Relaxed structures: SnGe5

In SnGe5, one Sn atom in 8 (site 1 of 2) was replaced by Al, Ga or Bi. All runs used one cell of 48 atoms, in which the atoms and the lattice relaxed.

SnGe5 (P3m1), relaxed in r2SCAN:
{"group": "P3m1", "cell": {"a": 4.112, "c": 20.363}, "sites": [["Ge", "1a", 0, 0, 0.034], ["Ge", "1a", 0, 0, 0.155], ["Ge", "1a", 0, 0, 0.3542], ["Ge", "1a", 0, 0, 0.4759], ["Ge", "1a", 0, 0, 0.6752], ["Ge", "1c", "2/3", "1/3", 0.1938], ["Ge", "1c", "2/3", "1/3", 0.3155], ["Ge", "1c", "2/3", "1/3", 0.5146], ["Ge", "1c", "2/3", "1/3", 0.6365], ["Ge", "1c", "2/3", "1/3", 0.8552], ["Sn", "1a", 0, 0, 0.8057], ["Sn", "1c", "2/3", "1/3", 0.9844]]}

SnGe5 (P3m1), relaxed in PBEsol:
{"group": "P3m1", "cell": {"a": 4.108, "c": 20.318}, "sites": [["Ge", "1a", 0, 0, 0.034], ["Ge", "1a", 0, 0, 0.1552], ["Ge", "1a", 0, 0, 0.3542], ["Ge", "1a", 0, 0, 0.4761], ["Ge", "1a", 0, 0, 0.6749], ["Ge", "1c", "2/3", "1/3", 0.1938], ["Ge", "1c", "2/3", "1/3", 0.3158], ["Ge", "1c", "2/3", "1/3", 0.5145], ["Ge", "1c", "2/3", "1/3", 0.6366], ["Ge", "1c", "2/3", "1/3", 0.8551], ["Sn", "1a", 0, 0, 0.8055], ["Sn", "1c", "2/3", "1/3", 0.9843]]}

SnGe5 (P3m1), relaxed in r2SCAN+rVV10:
{"group": "P3m1", "cell": {"a": 4.095, "c": 20.283}, "sites": [["Ge", "1a", 0, 0, 0.3249], ["Ge", "1a", 0, 0, 0.5241], ["Ge", "1a", 0, 0, 0.6458], ["Ge", "1a", 0, 0, 0.8449], ["Ge", "1a", 0, 0, 0.9659], ["Ge", "1c", "2/3", "1/3", 0.1448], ["Ge", "1c", "2/3", "1/3", 0.3634], ["Ge", "1c", "2/3", "1/3", 0.4854], ["Ge", "1c", "2/3", "1/3", 0.6845], ["Ge", "1c", "2/3", "1/3", 0.8063], ["Sn", "1a", 0, 0, 0.1944], ["Sn", "1c", "2/3", "1/3", 0.0156]]}

SnGe5 (P3m1), relaxed in HSE06:
{"group": "P3m1", "cell": {"a": 4.116, "c": 20.366}, "sites": [["Ge", "1a", 0, 0, 0.3243], ["Ge", "1a", 0, 0, 0.5239], ["Ge", "1a", 0, 0, 0.6459], ["Ge", "1a", 0, 0, 0.8454], ["Ge", "1a", 0, 0, 0.9666], ["Ge", "1c", "2/3", "1/3", 0.1449], ["Ge", "1c", "2/3", "1/3", 0.3629], ["Ge", "1c", "2/3", "1/3", 0.4851], ["Ge", "1c", "2/3", "1/3", 0.6847], ["Ge", "1c", "2/3", "1/3", 0.8068], ["Sn", "1a", 0, 0, 0.1939], ["Sn", "1c", "2/3", "1/3", 0.0157]]}

Al substituting for Sn (site 1 of 2) in SnGe5 (P3m1), 1 in 8, relaxed in r2SCAN:
{"group": "P3m1", "cell": {"a": 8.177, "c": 20.326}, "sites": [["Al", "1a", 0, 0, 0.8043], ["Ge", "1a", 0, 0, 0.0346], ["Ge", "1a", 0, 0, 0.155], ["Ge", "1a", 0, 0, 0.3544], ["Ge", "1a", 0, 0, 0.4759], ["Ge", "1a", 0, 0, 0.6813], ["Ge", "1b", "1/3", "2/3", 0.1938], ["Ge", "1b", "1/3", "2/3", 0.3155], ["Ge", "1b", "1/3", "2/3", 0.5157], ["Ge", "1b", "1/3", "2/3", 0.6377], ["Ge", "1b", "1/3", "2/3", 0.8538], ["Ge", "3d", 0.0001, 0.5, 0.4764], ["Ge", "3d", 0.0002, 0.5001, 0.3547], ["Ge", "3d", 0.3152, 0.1576, 0.8533], ["Ge", "3d", 0.3294, 0.1647, 0.6372], ["Ge", "3d", 0.333, 0.1665, 0.5155], ["Ge", "3d", 0.3337, 0.1668, 0.194], ["Ge", "3d", 0.3337, 0.1668, 0.3156], ["Ge", "3d", 0.5, 0.0001, 0.1542], ["Ge", "3d", 0.5004, 0.0008, 0.0335], ["Ge", "3d", 0.5008, 0.0016, 0.676], ["Sn", "1b", "1/3", "2/3", 0.9825], ["Sn", "3d", 0.3325, 0.1663, 0.9816], ["Sn", "3d", 0.503, 0.0059, 0.8065]]}

Al substituting for Sn (site 1 of 2) in SnGe5 (P3m1), 1 in 8, relaxed in PBEsol:
{"group": "P3m1", "cell": {"a": 8.174, "c": 20.315}, "sites": [["Al", "1a", 0, 0, 0.8028], ["Ge", "1a", 0, 0, 0.0353], ["Ge", "1a", 0, 0, 0.1557], ["Ge", "1a", 0, 0, 0.3544], ["Ge", "1a", 0, 0, 0.476], ["Ge", "1a", 0, 0, 0.6802], ["Ge", "1b", "1/3", "2/3", 0.1939], ["Ge", "1b", "1/3", "2/3", 0.3156], ["Ge", "1b", "1/3", "2/3", 0.516], ["Ge", "1b", "1/3", "2/3", 0.6382], ["Ge", "1b", "1/3", "2/3", 0.8532], ["Ge", "3d", 0, 0.5, 0.1546], ["Ge", "3d", 0.0004, 0.5002, 0.4766], ["Ge", "3d", 0.0004, 0.5002, 0.3548], ["Ge", "3d", 0.3138, 0.1569, 0.8534], ["Ge", "3d", 0.3297, 0.1648, 0.6371], ["Ge", "3d", 0.3331, 0.1665, 0.5153], ["Ge", "3d", 0.3339, 0.1669, 0.3159], ["Ge", "3d", 0.3339, 0.167, 0.1942], ["Ge", "3d", 0.5003, 0.0005, 0.0337], ["Ge", "3d", 0.5009, 0.0019, 0.6757], ["Sn", "1b", "1/3", "2/3", 0.9818], ["Sn", "3d", 0.3322, 0.1661, 0.9816], ["Sn", "3d", 0.5035, 0.0071, 0.8061]]}

Al substituting for Sn (site 1 of 2) in SnGe5 (P3m1), 1 in 8, relaxed in r2SCAN+rVV10:
{"group": "P3m1", "cell": {"a": 8.144, "c": 20.257}, "sites": [["Al", "1a", 0, 0, 0.804], ["Ge", "1a", 0, 0, 0.0348], ["Ge", "1a", 0, 0, 0.1551], ["Ge", "1a", 0, 0, 0.3544], ["Ge", "1a", 0, 0, 0.4759], ["Ge", "1a", 0, 0, 0.681], ["Ge", "1b", "1/3", "2/3", 0.1939], ["Ge", "1b", "1/3", "2/3", 0.3155], ["Ge", "1b", "1/3", "2/3", 0.5158], ["Ge", "1b", "1/3", "2/3", 0.6378], ["Ge", "1b", "1/3", "2/3", 0.8537], ["Ge", "3d", 0.0001, 0.5001, 0.4764], ["Ge", "3d", 0.0003, 0.5001, 0.3547], ["Ge", "3d", 0.3149, 0.1574, 0.8533], ["Ge", "3d", 0.3295, 0.1647, 0.6371], ["Ge", "3d", 0.333, 0.1665, 0.5154], ["Ge", "3d", 0.3337, 0.1668, 0.1941], ["Ge", "3d", 0.3337, 0.1669, 0.3157], ["Ge", "3d", 0.5, 0, 0.1543], ["Ge", "3d", 0.5004, 0.0007, 0.0336], ["Ge", "3d", 0.5008, 0.0017, 0.676], ["Sn", "1b", "1/3", "2/3", 0.9823], ["Sn", "3d", 0.3325, 0.1663, 0.9816], ["Sn", "3d", 0.5031, 0.0062, 0.8064]]}

Ga substituting for Sn (site 1 of 2) in SnGe5 (P3m1), 1 in 8, relaxed in r2SCAN:
{"group": "P3m1", "cell": {"a": 8.174, "c": 20.31}, "sites": [["Ga", "1a", 0, 0, 0.8039], ["Ge", "1a", 0, 0, 0.0347], ["Ge", "1a", 0, 0, 0.1551], ["Ge", "1a", 0, 0, 0.3544], ["Ge", "1a", 0, 0, 0.476], ["Ge", "1a", 0, 0, 0.6821], ["Ge", "1b", "1/3", "2/3", 0.1936], ["Ge", "1b", "1/3", "2/3", 0.3154], ["Ge", "1b", "1/3", "2/3", 0.5157], ["Ge", "1b", "1/3", "2/3", 0.6376], ["Ge", "1b", "1/3", "2/3", 0.8542], ["Ge", "3d", 0.0002, 0.5001, 0.3548], ["Ge", "3d", 0.3134, 0.1567, 0.8525], ["Ge", "3d", 0.3294, 0.1647, 0.6376], ["Ge", "3d", 0.3327, 0.1664, 0.5158], ["Ge", "3d", 0.3337, 0.1669, 0.3156], ["Ge", "3d", 0.3338, 0.1669, 0.194], ["Ge", "3d", 0.5, 0.0001, 0.4766], ["Ge", "3d", 0.5001, 0.0002, 0.1541], ["Ge", "3d", 0.5006, 0.0012, 0.6761], ["Ge", "3d", 0.5007, 0.0015, 0.0332], ["Sn", "1b", "1/3", "2/3", 0.9829], ["Sn", "3d", 0.3316, 0.1658, 0.9813], ["Sn", "3d", 0.5026, 0.0051, 0.8065]]}

Ga substituting for Sn (site 1 of 2) in SnGe5 (P3m1), 1 in 8, relaxed in PBEsol:
{"group": "P3m1", "cell": {"a": 8.172, "c": 20.299}, "sites": [["Ga", "1a", 0, 0, 0.8026], ["Ge", "1a", 0, 0, 0.0354], ["Ge", "1a", 0, 0, 0.1559], ["Ge", "1a", 0, 0, 0.3543], ["Ge", "1a", 0, 0, 0.4761], ["Ge", "1a", 0, 0, 0.6813], ["Ge", "1b", "1/3", "2/3", 0.1937], ["Ge", "1b", "1/3", "2/3", 0.3156], ["Ge", "1b", "1/3", "2/3", 0.516], ["Ge", "1b", "1/3", "2/3", 0.638], ["Ge", "1b", "1/3", "2/3", 0.8536], ["Ge", "3d", 0.0002, 0.5001, 0.4768], ["Ge", "3d", 0.0004, 0.5002, 0.355], ["Ge", "3d", 0.3119, 0.156, 0.8526], ["Ge", "3d", 0.3295, 0.1648, 0.6376], ["Ge", "3d", 0.3327, 0.1664, 0.5157], ["Ge", "3d", 0.334, 0.167, 0.3159], ["Ge", "3d", 0.3341, 0.1671, 0.1941], ["Ge", "3d", 0.5001, 0.0001, 0.1544], ["Ge", "3d", 0.5007, 0.0014, 0.0334], ["Ge", "3d", 0.5007, 0.0015, 0.6758], ["Sn", "1b", "1/3", "2/3", 0.9823], ["Sn", "3d", 0.3312, 0.1656, 0.9812], ["Sn", "3d", 0.5032, 0.0063, 0.8061]]}

Ga substituting for Sn (site 1 of 2) in SnGe5 (P3m1), 1 in 8, relaxed in r2SCAN+rVV10:
{"group": "P3m1", "cell": {"a": 8.141, "c": 20.239}, "sites": [["Ga", "1a", 0, 0, 0.8036], ["Ge", "1a", 0, 0, 0.0349], ["Ge", "1a", 0, 0, 0.1553], ["Ge", "1a", 0, 0, 0.3544], ["Ge", "1a", 0, 0, 0.476], ["Ge", "1a", 0, 0, 0.682], ["Ge", "1b", "1/3", "2/3", 0.1937], ["Ge", "1b", "1/3", "2/3", 0.3155], ["Ge", "1b", "1/3", "2/3", 0.5157], ["Ge", "1b", "1/3", "2/3", 0.6376], ["Ge", "1b", "1/3", "2/3", 0.8541], ["Ge", "3d", 0.0002, 0.5001, 0.3549], ["Ge", "3d", 0.3131, 0.1565, 0.8526], ["Ge", "3d", 0.3294, 0.1647, 0.6376], ["Ge", "3d", 0.3327, 0.1663, 0.5157], ["Ge", "3d", 0.3338, 0.1669, 0.3157], ["Ge", "3d", 0.3338, 0.1669, 0.1941], ["Ge", "3d", 0.5, 0, 0.4766], ["Ge", "3d", 0.5001, 0.0002, 0.1541], ["Ge", "3d", 0.5006, 0.0012, 0.6761], ["Ge", "3d", 0.5007, 0.0015, 0.0333], ["Sn", "1b", "1/3", "2/3", 0.9827], ["Sn", "3d", 0.3316, 0.1658, 0.9812], ["Sn", "3d", 0.5027, 0.0054, 0.8064]]}

Ga substituting for Sn (site 1 of 2) in SnGe5 (P3m1), 1 in 8, relaxed in HSE06:
{"group": "P3m1", "cell": {"a": 8.173, "c": 20.389}, "sites": [["Ga", "1a", 0, 0, 0.8038], ["Ge", "1a", 0, 0, 0.0341], ["Ge", "1a", 0, 0, 0.1542], ["Ge", "1a", 0, 0, 0.3548], ["Ge", "1a", 0, 0, 0.4762], ["Ge", "1a", 0, 0, 0.6821], ["Ge", "1b", "1/3", "2/3", 0.1932], ["Ge", "1b", "1/3", "2/3", 0.3152], ["Ge", "1b", "1/3", "2/3", 0.5163], ["Ge", "1b", "1/3", "2/3", 0.6382], ["Ge", "1b", "1/3", "2/3", 0.854], ["Ge", "3d", 0.0001, 0.5, 0.3551], ["Ge", "3d", 0.3138, 0.1569, 0.8528], ["Ge", "3d", 0.3296, 0.1648, 0.638], ["Ge", "3d", 0.3328, 0.1664, 0.5162], ["Ge", "3d", 0.3337, 0.1668, 0.3154], ["Ge", "3d", 0.3337, 0.1668, 0.1936], ["Ge", "3d", 0.5, 0.0001, 0.4766], ["Ge", "3d", 0.5001, 0.0002, 0.1533], ["Ge", "3d", 0.5006, 0.0013, 0.0326], ["Ge", "3d", 0.5007, 0.0013, 0.6768], ["Sn", "1b", "1/3", "2/3", 0.9824], ["Sn", "3d", 0.3318, 0.1659, 0.9812], ["Sn", "3d", 0.5028, 0.0057, 0.8068]]}

Bi substituting for Sn (site 1 of 2) in SnGe5 (P3m1), 1 in 8, relaxed in r2SCAN:
{"group": "P3m1", "cell": {"a": 8.254, "c": 20.405}, "sites": [["Bi", "1a", 0, 0, 0.8057], ["Ge", "1a", 0, 0, 0.0343], ["Ge", "1a", 0, 0, 0.1557], ["Ge", "1a", 0, 0, 0.354], ["Ge", "1a", 0, 0, 0.4758], ["Ge", "1a", 0, 0, 0.6686], ["Ge", "1b", "1/3", "2/3", 0.1943], ["Ge", "1b", "1/3", "2/3", 0.3159], ["Ge", "1b", "1/3", "2/3", 0.5133], ["Ge", "1b", "1/3", "2/3", 0.6351], ["Ge", "1b", "1/3", "2/3", 0.8565], ["Ge", "3d", 0.0002, 0.5001, 0.156], ["Ge", "3d", 0.0009, 0.5004, 0.0349], ["Ge", "3d", 0.001, 0.5005, 0.6741], ["Ge", "3d", 0.3331, 0.1665, 0.3155], ["Ge", "3d", 0.3333, 0.1666, 0.1938], ["Ge", "3d", 0.334, 0.167, 0.5134], ["Ge", "3d", 0.3369, 0.1685, 0.6354], ["Ge", "3d", 0.3474, 0.1737, 0.8575], ["Ge", "3d", 0.5001, 0.0001, 0.4753], ["Ge", "3d", 0.5001, 0.0002, 0.3536], ["Sn", "1b", "1/3", "2/3", 0.9862], ["Sn", "3d", 0.0041, 0.502, 0.8047], ["Sn", "3d", 0.3343, 0.1672, 0.9872]]}

Bi substituting for Sn (site 1 of 2) in SnGe5 (P3m1), 1 in 8, relaxed in PBEsol:
{"group": "P3m1", "cell": {"a": 8.235, "c": 20.393}, "sites": [["Bi", "1a", 0, 0, 0.8051], ["Ge", "1a", 0, 0, 0.0343], ["Ge", "1a", 0, 0, 0.1556], ["Ge", "1a", 0, 0, 0.3544], ["Ge", "1a", 0, 0, 0.476], ["Ge", "1a", 0, 0, 0.6684], ["Ge", "1b", "1/3", "2/3", 0.1947], ["Ge", "1b", "1/3", "2/3", 0.3162], ["Ge", "1b", "1/3", "2/3", 0.513], ["Ge", "1b", "1/3", "2/3", 0.6346], ["Ge", "1b", "1/3", "2/3", 0.8573], ["Ge", "3d", 0.0002, 0.5001, 0.1568], ["Ge", "3d", 0.0006, 0.5003, 0.0359], ["Ge", "3d", 0.0019, 0.5009, 0.6736], ["Ge", "3d", 0.3326, 0.1663, 0.3159], ["Ge", "3d", 0.3327, 0.1664, 0.1942], ["Ge", "3d", 0.3337, 0.1669, 0.5134], ["Ge", "3d", 0.3364, 0.1682, 0.6354], ["Ge", "3d", 0.3485, 0.1742, 0.8571], ["Ge", "3d", 0.5002, 0.0004, 0.4754], ["Ge", "3d", 0.5002, 0.0005, 0.3538], ["Sn", "1b", "1/3", "2/3", 0.9861], ["Sn", "3d", 0.0056, 0.5028, 0.8037], ["Sn", "3d", 0.3349, 0.1674, 0.9863]]}

Bi substituting for Sn (site 1 of 2) in SnGe5 (P3m1), 1 in 8, relaxed in r2SCAN+rVV10:
{"group": "P3m1", "cell": {"a": 8.219, "c": 20.332}, "sites": [["Bi", "1a", 0, 0, 0.8054], ["Ge", "1a", 0, 0, 0.0345], ["Ge", "1a", 0, 0, 0.1558], ["Ge", "1a", 0, 0, 0.3541], ["Ge", "1a", 0, 0, 0.4759], ["Ge", "1a", 0, 0, 0.6685], ["Ge", "1b", "1/3", "2/3", 0.1943], ["Ge", "1b", "1/3", "2/3", 0.3159], ["Ge", "1b", "1/3", "2/3", 0.5133], ["Ge", "1b", "1/3", "2/3", 0.635], ["Ge", "1b", "1/3", "2/3", 0.8566], ["Ge", "3d", 0.0002, 0.5001, 0.1561], ["Ge", "3d", 0.0008, 0.5004, 0.0351], ["Ge", "3d", 0.0011, 0.5006, 0.6741], ["Ge", "3d", 0.333, 0.1665, 0.3156], ["Ge", "3d", 0.3333, 0.1667, 0.1938], ["Ge", "3d", 0.334, 0.167, 0.5135], ["Ge", "3d", 0.3371, 0.1685, 0.6354], ["Ge", "3d", 0.3474, 0.1737, 0.8575], ["Ge", "3d", 0.5001, 0.0002, 0.4753], ["Ge", "3d", 0.5001, 0.0002, 0.3536], ["Sn", "1b", "1/3", "2/3", 0.9861], ["Sn", "3d", 0.0042, 0.5021, 0.8045], ["Sn", "3d", 0.3342, 0.1671, 0.9871]]}
